Relaxed structures: SbNbC2

Superlattices of SbNbC2 and SbTaC2 were built with (0001) interfaces. Each has n planes of Nb and then n of Ta, and n was varied. Indices refer to the conventional cell of the ordered crystal (P63mc). Each stands free: its atoms and lattice relaxed, so the two kinds of layer share one in-plane lattice. The two pure crystals are given unstrained, in the same structure.

SbNbC2 (P63mc), unstable to distortion according to a learned potential, relaxed in r2SCAN+D3(BJ) (VASP):
{"group": "P6_3mc", "cell": {"a": 3.38, "c": 14.803}, "sites": [["C", "2a", 0, 0, 0.4599], ["C", "2b", "1/3", "2/3", 0.2808], ["Nb", "2b", "1/3", "2/3", 0.4254], ["Sb", "2a", 0, 0, 0.2099]]}

Sb2TaNbC4 (P3m1), 1 + 1 superlattice, unstable to distortion according to a learned potential, relaxed in PBE+D3(BJ) (VASP):
{"group": "P3m1", "cell": {"a": 3.374, "c": 14.293}, "sites": [["C", "1a", 0, 0, 0.4672], ["C", "1a", 0, 0, 0.9646], ["C", "1b", "1/3", "2/3", 0.7768], ["C", "1c", "2/3", "1/3", 0.2806], ["Nb", "1c", "2/3", "1/3", 0.4293], ["Sb", "1a", 0, 0, 0.206], ["Sb", "1a", 0, 0, 0.7023], ["Ta", "1b", "1/3", "2/3", 0.9252]]}

Sb2TaNbC4 (P3m1), 2 + 2 superlattice, unstable to distortion according to a learned potential, relaxed in r2SCAN+D3(BJ) (VASP):
{"group": "P3m1", "cell": {"a": 3.379, "c": 29.735}, "sites": [["C", "1a", 0, 0, 0.2297], ["C", "1a", 0, 0, 0.479], ["C", "1a", 0, 0, 0.7299], ["C", "1a", 0, 0, 0.9807], ["C", "1b", "1/3", "2/3", 0.3896], ["C", "1b", "1/3", "2/3", 0.8916], ["C", "1c", "2/3", "1/3", 0.1406], ["C", "1c", "2/3", "1/3", 0.6406], ["Nb", "1b", "1/3", "2/3", 0.9635], ["Nb", "1c", "2/3", "1/3", 0.2125], ["Sb", "1a", 0, 0, 0.1052], ["Sb", "1a", 0, 0, 0.3543], ["Sb", "1a", 0, 0, 0.6052], ["Sb", "1a", 0, 0, 0.8562], ["Ta", "1b", "1/3", "2/3", 0.4612], ["Ta", "1c", "2/3", "1/3", 0.7121]]}

Sb2TaNbC4 (P3m1), 2 + 2 superlattice, unstable to distortion according to a learned potential, relaxed in PBE+D3(BJ) (VASP):
{"group": "P3m1", "cell": {"a": 3.374, "c": 28.586}, "sites": [["C", "1a", 0, 0, 0.2327], ["C", "1a", 0, 0, 0.4816], ["C", "1a", 0, 0, 0.7332], ["C", "1a", 0, 0, 0.9843], ["C", "1b", "1/3", "2/3", 0.3877], ["C", "1b", "1/3", "2/3", 0.891], ["C", "1c", "2/3", "1/3", 0.1394], ["C", "1c", "2/3", "1/3", 0.6393], ["Nb", "1b", "1/3", "2/3", 0.9654], ["Nb", "1c", "2/3", "1/3", 0.2139], ["Sb", "1a", 0, 0, 0.1022], ["Sb", "1a", 0, 0, 0.3504], ["Sb", "1a", 0, 0, 0.602], ["Sb", "1a", 0, 0, 0.8537], ["Ta", "1b", "1/3", "2/3", 0.4619], ["Ta", "1c", "2/3", "1/3", 0.7134]]}

SbTaC2 (P63mc), unstable to distortion according to a learned potential, relaxed in r2SCAN+D3(BJ) (VASP):
{"group": "P6_3mc", "cell": {"a": 3.378, "c": 14.93}, "sites": [["C", "2a", 0, 0, 0.4596], ["C", "2b", "1/3", "2/3", 0.2815], ["Sb", "2a", 0, 0, 0.211], ["Ta", "2b", "1/3", "2/3", 0.4239]]}
